Relaxed structures: Sn2Si3CGe4

Films of Sn2Si3CGe4 with (010) faces were cut to different thicknesses. Each has the bulk's composition, and bare surfaces. Indices refer to the conventional cell of the ordered crystal (Cm). The in-plane lattice was held at the bulk's, and all atoms relaxed.

Sn2Si3CGe4 (Cm), relaxed in PBE:
{"group": "Cm", "cell": {"a": 20.662, "b": 3.898, "c": 5.592, "beta": 104.99}, "sites": [["C", "2a", 0.4897, 0, 0.2286], ["Ge", "2a", 0.0915, 0, 0.8856], ["Ge", "2a", 0.1928, 0.5, 0.4202], ["Ge", "2a", 0.3088, 0, 0.0909], ["Ge", "2a", 0.4184, 0.5, 0.6496], ["Si", "2a", 0.2005, 0, 0.1801], ["Si", "2a", 0.4185, 0, 0.3904], ["Si", "2a", 0.4958, 0.5, 0.0653], ["Sn", "2a", 0.0798, 0.5, 0.5618], ["Sn", "2a", 0.3042, 0.5, 0.7775]]}

The (010) surface of Sn2Si3CGe4 (Cm), 3.9 Å film, relaxed in PBE:
20
Lattice="19.959 0.0008 0 -0.0692 5.591 0 0 0 14.947" pbc="T T F"
Ge 16.214 1.453 5.728
Ge 11.78 1.543 5.872
Ge 7.781 1.801 6.202
Ge 3.798 1.817 6.377
Sn 14.08 2.542 6.956
Si 9.941 2.669 7.013
Sn 18.207 2.482 7.273
Si 11.688 5.27 7.343
C 0.196 1.561 7.378
Si 5.816 2.627 7.487
Si 15.761 5.423 7.46
Si 1.743 2.475 7.604
C 10.141 4.357 7.569
Sn 8.193 5.277 7.674
Si 19.886 5.465 7.934
Sn 4.066 5.337 7.991
Ge 13.743 4.613 8.57
Ge 17.726 4.597 8.745
Ge 1.766 4.338 9.075
Ge 6.2 4.248 9.219

The (010) surface of Sn2Si3CGe4 (Cm), 5.8 Å film, relaxed in PBE:
30
Lattice="19.959 0.0008 0 -0.0692 5.591 0 0 0 16.894" pbc="T T F"
Ge 3.724 1.356 5.794
Ge 16.172 0.961 6.006
Ge 11.689 1.207 6.15
Sn 18.294 2.578 6.612
Si 1.75 2.483 6.773
Sn 14.014 2.519 6.779
C 0.221 1.542 6.936
Ge 7.956 1.754 6.943
Si 5.592 2.487 6.954
Si 10.166 2.812 7.207
Si 11.625 0.179 8.447
Si 0.058 0.496 8.447
Sn 3.751 0.571 8.447
Si 16.16 0.58 8.447
Ge 1.661 4.255 8.447
Ge 5.677 4.331 8.447
C 10.3 4.282 8.447
Ge 18.022 4.575 8.447
Ge 13.943 4.663 8.447
Sn 8.249 5.167 8.447
Si 10.166 2.812 9.687
Si 5.592 2.487 9.94
C 0.221 1.542 9.958
Ge 7.956 1.754 9.951
Si 1.75 2.483 10.121
Sn 14.014 2.519 10.115
Sn 18.294 2.578 10.282
Ge 11.689 1.207 10.744
Ge 16.172 0.961 10.888
Ge 3.724 1.356 11.1

The (010) surface of Sn2Si3CGe4 (Cm), 7.8 Å film, relaxed in PBE:
40
Lattice="19.959 0.0008 0 -0.0692 5.591 0 0 0 18.841" pbc="T T F"
Ge 16.236 1.056 5.805
Ge 3.737 1.466 5.879
Ge 8.001 1.618 6.159
Ge 11.486 1.233 6.272
Sn 13.961 2.309 6.646
Sn 18.309 2.549 6.793
Si 5.761 2.345 6.943
Si 1.829 2.494 7.063
C 0.256 1.634 7.191
Si 9.867 2.762 7.302
Si 15.906 0.22 8.114
Ge 13.823 4.447 8.204
Si 11.587 5.46 8.334
Sn 4.056 0.24 8.371
Ge 17.992 4.63 8.371
Sn 8.247 5.576 8.375
C 10.115 4.197 8.528
Si 0.069 0.482 8.592
Ge 5.992 4.09 8.562
Ge 1.742 4.313 8.581
Si 10.014 3.278 10.249
Ge 16.006 1.295 10.279
C 0.17 1.401 10.313
Ge 11.756 1.518 10.26
Ge 8.047 1.834 10.47
Si 1.642 2.664 10.507
Sn 18.261 2.781 10.466
Sn 14.001 3.036 10.47
Ge 3.878 1.651 10.637
Si 5.892 3.015 10.727
Si 19.812 5.558 11.539
C 10.201 4.429 11.65
Si 11.774 5.29 11.778
Si 15.705 5.141 11.898
Sn 8.295 5.344 12.048
Sn 3.947 5.104 12.195
Ge 1.472 4.028 12.569
Ge 17.946 4.413 12.682
Ge 6.221 3.851 13.036
Ge 13.682 4.262 12.962
